Trigonal RbAg3Se2 from first principles

RbAg3Se2 was modelled from CsAg3Se2 (P-3m1) by replacing Cs by Rb.

Method
r2SCAN: meta-GGA DFT (our DFT code), gave the structure
HSE06: hybrid DFT (VASP), at the r2SCAN geometry

Computing times, on virtual CPUs of a shared AMD EPYC server
Method | k-points | One run
r2SCAN (our DFT code) | 5×5×4 | 31 s on 1 CPU
r2SCAN+D3(BJ) (GPAW) | 5×5×4 | not given
MGGAC (VASP) | 5×5×4 | not given
r2SCAN50 (VASP) | 3×3×2 | not given
HSE06 (VASP) | 3×3×2 | not given
One run is the wall time to compute the 6-atom cell from scratch, at fixed geometry with those k-points, plus any analysis of its bands, orbitals and charges, which differs between methods.

For the thermal conductivity, force constants were fitted to randomly displaced supercells, with k-meshes of their own, for the phonons' Boltzmann equation with three-phonon, four-phonon and isotope scattering. The crystal is perfect, ordered and at its 0 K volume, and conduction and scattering by electrons are left out. With r2SCAN or PBEsol, half of about 90 measured crystals came within a fifth and nine in ten within a factor of 2, not counting the softest and most anharmonic, for which no value is given. Heat that tunnels between modes is added, by Wigner's formula. Where vibrations are sensitive to thermal motion, as here, PBEsol has typically come out a sixth too low.

Structure
The crystal is trigonal (P-3m1). Its primitive cell in extended XYZ format, in Å:
6
Lattice="5.8488 0 0 -2.9244 5.0652 0 0 0 6.3546" pbc="T T T"
Se 0 3.377 1.319
Se 2.924 1.688 5.035
Ag 2.924 0 3.177
Ag -1.462 2.533 3.177
Ag 1.462 2.533 3.177
Rb 0 0 0

Stability
At 0 K, r2SCAN finds no imaginary vibration at the zone centre.

Properties
Property | Method and value
Band gap (eV) | r2SCAN gives 2.00, HSE06 gives 2.57
Formation energy (eV/atom) | r2SCAN gives −0.503
Volume per atom (Å³) | r2SCAN gives 31.38
Mean lattice thermal conductivity at 300 K (W/(m K)) | r2SCAN gives 0.611

In r2SCAN the gap is indirect; the valence edge is mainly Se p and Ag d. r2SCAN50 typically makes a semiconductor's gap 2.2 eV too wide. The hybrid r2SCAN50 in the program VASP disagrees on the band gap, giving 4.83 eV. PBEsol in our DFT code disagrees on the formation energy, giving −0.370 eV/atom. Local-orbital LDA in the program SIESTA has no result, as it relaxes the parent to another structure.

Experiment
A sample of this composition has been made, with a cell that fits C2/m (Eyck et al., 1978).